Relaxed structures: In5GaTe4Se2

One point defect at a time was put into In5GaTe4Se2: Se vacancy (next to 6 In); Te vacancy (site 4 of 4). The perfect cell has 36 atoms. Its lattice was held, and the atoms relaxed.

In5GaTe4Se2 (P3m1), relaxed in r2SCAN:
{"group": "P3m1", "cell": {"a": 4.277, "c": 21.122}, "sites": [["Ga", "1b", "1/3", "2/3", 0.6603], ["In", "1a", 0, 0, 0.0041], ["In", "1a", 0, 0, 0.5133], ["In", "1b", "1/3", "2/3", 0.1596], ["In", "1c", "2/3", "1/3", 0.3362], ["In", "1c", "2/3", "1/3", 0.8275], ["Se", "1c", "2/3", "1/3", 0.083], ["Se", "1c", "2/3", "1/3", 0.5828], ["Te", "1a", 0, 0, 0.2499], ["Te", "1a", 0, 0, 0.7457], ["Te", "1b", "1/3", "2/3", 0.4209], ["Te", "1b", "1/3", "2/3", 0.9167]]}

In5GaTe4Se2 (P3m1), relaxed in PBEsol:
{"group": "P3m1", "cell": {"a": 4.235, "c": 20.78}, "sites": [["Ga", "1b", "1/3", "2/3", 0.3404], ["In", "1a", 0, 0, 0.4854], ["In", "1a", 0, 0, 0.9962], ["In", "1b", "1/3", "2/3", 0.8405], ["In", "1c", "2/3", "1/3", 0.1736], ["In", "1c", "2/3", "1/3", 0.6631], ["Se", "1c", "2/3", "1/3", 0.413], ["Se", "1c", "2/3", "1/3", 0.9177], ["Te", "1a", 0, 0, 0.2578], ["Te", "1a", 0, 0, 0.7501], ["Te", "1b", "1/3", "2/3", 0.0847], ["Te", "1b", "1/3", "2/3", 0.5773]]}

A neutral Se vacancy (next to 6 In) in In5GaTe4Se2 (P3m1), 36-atom cell, relaxed in r2SCAN:
35
Lattice="6.4155 3.704 0 6.4155 -3.704 0 0 0 -21.1222" pbc="T T T"
Te 8.516 -2.447 -19.261
Te 6.312 1.315 -19.296
Te 10.571 1.284 -19.296
In 6.417 -1.236 -17.549
In 10.624 -1.184 -17.52
In 8.476 2.503 -17.52
Te 4.269 0.005 -15.764
Te 6.368 -3.673 -15.73
Te 8.504 0.025 -15.73
Ga 8.544 -2.464 -13.996
Ga 4.258 -2.428 -13.978
Ga 6.37 1.231 -13.978
Se 2.168 -1.239 -12.309
Se 6.423 -1.239 -12.332
Se 4.296 2.446 -12.309
In 0.032 -0.006 -10.848
In 4.296 -0.011 -10.827
In 8.575 -0.025 -10.848
Te 4.342 -2.502 -8.935
Te 2.175 1.213 -8.918
Te 6.476 1.195 -8.935
In 4.355 2.438 -7.079
In 8.62 2.417 -7.079
In 6.433 -1.245 -7.038
Te 4.312 -0.02 -5.394
Te 8.667 -0.044 -5.354
Te 6.51 3.628 -5.354
In 4.322 -2.471 -3.282
In 6.44 1.197 -3.282
In 7.858 -2.068 -2.69
Se 2.129 -1.204 -1.757
Se 10.661 -1.242 -1.757
In 4.939 -0.382 -0.732
In 8.508 0.035 -0.17
In 12.778 0.022 -0.17

A neutral Se vacancy (next to 6 In) in In5GaTe4Se2 (P3m1), 36-atom cell, relaxed in PBEsol:
35
Lattice="6.352 3.6673 0 6.352 -3.6673 0 0 0 -20.7803" pbc="T T T"
Te 8.463 -2.441 -19.007
Te 6.266 1.288 -19.01
Te 10.487 1.264 -19.01
In 6.373 -1.234 -17.294
In 10.528 -1.182 -17.231
In 8.405 2.475 -17.231
Te 4.236 -0.001 -15.468
Te 6.314 -3.633 -15.436
Te 8.421 0.016 -15.436
Ga 2.12 1.221 -13.755
Ga 4.22 -2.417 -13.738
Ga 6.321 1.222 -13.738
Se 2.133 -1.224 -12.199
Se 6.351 -1.222 -12.213
Se 4.244 2.432 -12.199
In 0.026 0 -10.687
In 4.244 -0.006 -10.668
In 8.482 -0.022 -10.687
Te 4.286 -2.466 -8.788
Te 2.134 1.213 -8.767
Te 6.396 1.188 -8.788
In 4.301 2.416 -6.956
In 8.527 2.402 -6.956
In 6.347 -1.22 -6.892
Te 4.245 -0.006 -5.224
Te 8.568 -0.04 -5.211
Te 6.436 3.602 -5.211
In 4.302 -2.448 -3.2
In 6.388 1.166 -3.2
In 7.771 -2.042 -2.685
Se 2.127 -1.177 -1.72
Se 4.2 2.414 -1.72
In 4.902 -0.385 -0.692
In 6.298 -3.626 -0.189
In 8.406 0.026 -0.189

A neutral Te vacancy (site 4 of 4) in In5GaTe4Se2 (P3m1), 36-atom cell, relaxed in r2SCAN:
35
Lattice="6.4155 3.704 0 6.4155 -3.704 0 0 0 -21.1222" pbc="T T T"
Te 8.426 -2.407 -19.334
Te 6.283 1.291 -19.334
Te 10.565 1.29 -19.344
In 2.075 -1.189 -17.455
In 6.349 -1.191 -17.453
In 10.631 -1.186 -17.447
Te 6.387 -3.655 -15.722
Te 4.247 0.046 -15.731
Te 8.528 0.049 -15.732
Ga 4.288 -2.433 -13.909
Ga 8.512 -2.427 -13.923
Ga 6.387 1.264 -13.91
Se 2.189 -1.128 -12.353
Se 10.75 -1.118 -12.358
Se 6.46 -1.222 -12.328
In 6.474 -3.667 -10.808
In 4.32 0.073 -10.819
In 8.632 0.095 -10.813
Te 6.476 1.318 -9.071
Te 4.342 -2.326 -9.012
Te 8.651 -2.312 -9.023
In 2.17 -1.234 -7.131
In 4.446 2.446 -6.988
In 6.567 -2.107 -6.644
Te 8.506 0.057 -5.261
Te 4.263 -0.117 -5.234
In 11.376 0.597 -3.925
In 2.038 1.135 -3.466
In 6.373 1.275 -3.445
Se 10.428 -1.2 -1.56
Se 6.215 -1.092 -1.582
Se 8.34 2.529 -1.53
In 4.124 0.038 -0.094
In 8.384 0.044 -0.096
In 12.698 0.047 -0.048

A neutral Te vacancy (site 4 of 4) in In5GaTe4Se2 (P3m1), 36-atom cell, relaxed in PBEsol:
35
Lattice="6.352 3.6673 0 6.352 -3.6673 0 0 0 -20.7803" pbc="T T T"
Te 8.362 -2.395 -19.003
Te 6.237 1.268 -19.005
Te 10.479 1.265 -19.008
In 2.05 -1.177 -17.166
In 6.288 -1.187 -17.164
In 10.532 -1.174 -17.154
Te 6.321 -3.62 -15.411
Te 4.199 0.042 -15.418
Te 8.44 0.049 -15.418
Ga 4.245 -2.393 -13.666
Ga 8.445 -2.384 -13.67
Ga 6.33 1.247 -13.658
Se 6.37 -1.202 -12.19
Se 2.143 -1.13 -12.216
Se 10.621 -1.125 -12.22
In 4.259 0.062 -10.657
In 8.534 0.097 -10.653
In 6.389 -3.641 -10.604
Te 8.556 -2.295 -8.861
Te 6.386 1.261 -8.881
Te 4.275 -2.318 -8.829
In 2.076 -1.169 -6.995
In 4.423 2.457 -6.848
In 6.497 -2.042 -6.539
Te 8.428 0.068 -5.168
Te 4.237 -0.126 -5.146
In 11.279 0.629 -3.867
In 1.993 1.12 -3.444
In 6.301 1.315 -3.407
Se 10.379 -1.202 -1.585
Se 6.184 -1.13 -1.617
Se 8.277 2.501 -1.558
In 4.109 0.023 -0.115
In 8.324 0.03 -0.118
In 12.589 0.043 -0.074
